Relaxed structures: In3La3TlGa2

In In3La3TlGa2, one Ga atom in 6 (next to 3 In and 6 La) was replaced by Ge, Cd or Pb. All runs used one cell of 27 atoms, in which the atoms and the lattice relaxed.

In3La3TlGa2 (P3), relaxed in PBE:
{"group": "P3", "cell": {"a": 7.862, "c": 4.61}, "sites": [["Ga", "1a", 0, 0, 0.0022], ["Ga", "1c", "2/3", "1/3", 0.4999], ["In", "3d", 0.2519, 0.2426, 0.5003], ["La", "3d", 0.3999, 0.0108, 0.9991], ["Tl", "1b", "1/3", "2/3", 0.4998]]}

Ge substituting for Ga (next to 3 In and 6 La) in In3La3TlGa2 (P3), 1 in 6, relaxed in PBE:
{"group": "R3", "cell": {"a": 13.668, "c": 13.703}, "sites": [["Ga", "3a", 0, 0, 0.1676], ["Ga", "3a", 0, 0, 0.8324], ["Ga", "9b", 0.0005, 0.3343, 0.6671], ["Ge", "3a", 0, 0, 0.5002], ["In", "9b", 0.0777, 0.2455, 0.1671], ["In", "9b", 0.0788, 0.245, 0.8327], ["In", "9b", 0.0802, 0.2511, 0.5001], ["La", "9b", 0.1957, 0.1246, 0.3356], ["La", "9b", 0.1961, 0.1243, 0.6641], ["La", "9b", 0.1964, 0.1253, 0.9996], ["Tl", "9b", 0.0016, 0.6677, 0.8335]]}

Cd substituting for Ga (next to 3 In and 6 La) in In3La3TlGa2 (P3), 1 in 6, relaxed in PBE:
{"group": "R3", "cell": {"a": 13.666, "c": 13.873}, "sites": [["Cd", "3a", 0, 0, 0.1664], ["Ga", "3a", 0, 0, 0.4985], ["Ga", "3a", 0, 0, 0.8347], ["Ga", "9b", 0.0013, 0.3339, 0.3342], ["In", "9b", 0.0773, 0.2458, 0.8339], ["In", "9b", 0.0774, 0.2463, 0.4997], ["In", "9b", 0.0776, 0.2483, 0.1668], ["La", "9b", 0.1953, 0.1259, 0.6662], ["La", "9b", 0.2005, 0.1289, 0.3358], ["La", "9b", 0.2007, 0.1283, 0.997], ["Tl", "9b", 0.0001, 0.6675, 0.1666]]}

Pb substituting for Ga (next to 3 In and 6 La) in In3La3TlGa2 (P3), 1 in 6, relaxed in PBE:
{"group": "R3", "cell": {"a": 13.75, "c": 13.817}, "sites": [["Ga", "3a", 0, 0, 0.4986], ["Ga", "3a", 0, 0, 0.8343], ["Ga", "9b", 0.0027, 0.3359, 0.3343], ["In", "9b", 0.0756, 0.4892, 0.8338], ["In", "9b", 0.0773, 0.2446, 0.8343], ["In", "9b", 0.0809, 0.2446, 0.499], ["La", "9b", 0.1958, 0.1253, 0.6663], ["La", "9b", 0.202, 0.1275, 0.9972], ["La", "9b", 0.2023, 0.127, 0.3354], ["Pb", "3a", 0, 0, 0.1666], ["Tl", "9b", 0.0022, 0.6678, 0.8332]]}
